Crystal record: Li12Mg16Eu (I-43m)

The starting structure is that of Mg16TmAl12 (I-43m), with Tm replaced by Eu, and Al replaced by Li.

Method
VASP relaxed the atoms and the lattice in PBE+U, with PBE PAW potentials (Li_sv, Mg, Eu), a 520 eV cutoff, Gaussian smearing of 0.1 eV, U = 6 eV on Eu f and 4×4×4 k-points along the computed cell's own vectors. The spins are collinear and spin–orbit coupling is left out, so no moment has an orbital part. An atom's moment is the part within a sphere round it, so the atoms' moments needn't add up to the cell's.

Computing times, on virtual CPUs of a shared Intel Xeon server
Method | k-points | Work | Runs | Total CPU time
PBE+U (VASP) | 4×4×4 | 1 cell of 29 atoms, relaxed | 2 | 2.1 h
A total includes any relaxation, mostly from another method's geometry, and further runs for band edges, spin states, other properties or references, whose cells and meshes can differ.

The PBE+U formation energy is against the pure elements, each relaxed by the same method, and has no fitted corrections. In a test on known compounds, such values lay typically 0.05 eV per atom from measured enthalpies, and over 0.18 in one case of ten. It doesn't show whether the crystal is stable against other compounds.

Structure
The crystal is cubic (I-43m). Its 29-atom cell in fractional coordinates:
a, b, c = 9.386, 9.386, 9.386 Å; α, β, γ = 109.47°, 109.47°, 109.47°
Li 0.8063 0.623 0
Li 0.623 0.8063 0
Li 0.1937 0.1937 0.8166
Li 0.623 0 0.8063
Li 0 0.623 0.8063
Li 0 0.8063 0.623
Li 0.8063 0 0.623
Li 0.1834 0.377 0.377
Li 0.377 0.1834 0.377
Li 0.1937 0.8166 0.1937
Li 0.8166 0.1937 0.1937
Li 0.377 0.377 0.1834
Mg 0.3178 0.6018 0
Mg 0.6018 0.3178 0
Mg 0.3739 0 0
Mg 0 0.3739 0
Mg 0.3982 0.3982 0.716
Mg 0.284 0.6822 0.6822
Mg 0.6822 0.284 0.6822
Mg 0.6261 0.6261 0.6261
Mg 0.3178 0 0.6018
Mg 0 0.3178 0.6018
Mg 0.716 0.3982 0.3982
Mg 0.3982 0.716 0.3982
Mg 0 0 0.3739
Mg 0.6018 0 0.3178
Mg 0 0.6018 0.3178
Mg 0.6822 0.6822 0.284
Eu 0 0 0

Spin moments in μB, in the same order of atoms:
PBE+U: 0.00 0.00 0.00 0.00 0.00 0.00 0.00 0.00 0.00 0.00 0.00 0.00 0.00 0.00 0.00 0.00 0.00 0.00 0.00 0.00 0.00 0.00 0.00 0.00 0.00 0.00 0.00 0.00 6.81

Results
Property | Method and value
Net spin moment of the 29-atom cell | PBE+U gives 7.63 μB
Formation energy | PBE+U gives −0.009 eV/atom
Volume | PBE+U gives 21.95 Å³ per atom

In PBE+U the state given has parallel spins, and no gap or one of under 0.1 eV. Its spins started with sizes of 7 μB on Eu. The crystal was relaxed from a start with parallel spins. No other order was tried, so the true one is left open. The relaxation kept the symmetry of the atoms and their starting spins. Any distortions of under 0.02 Å were then averaged out.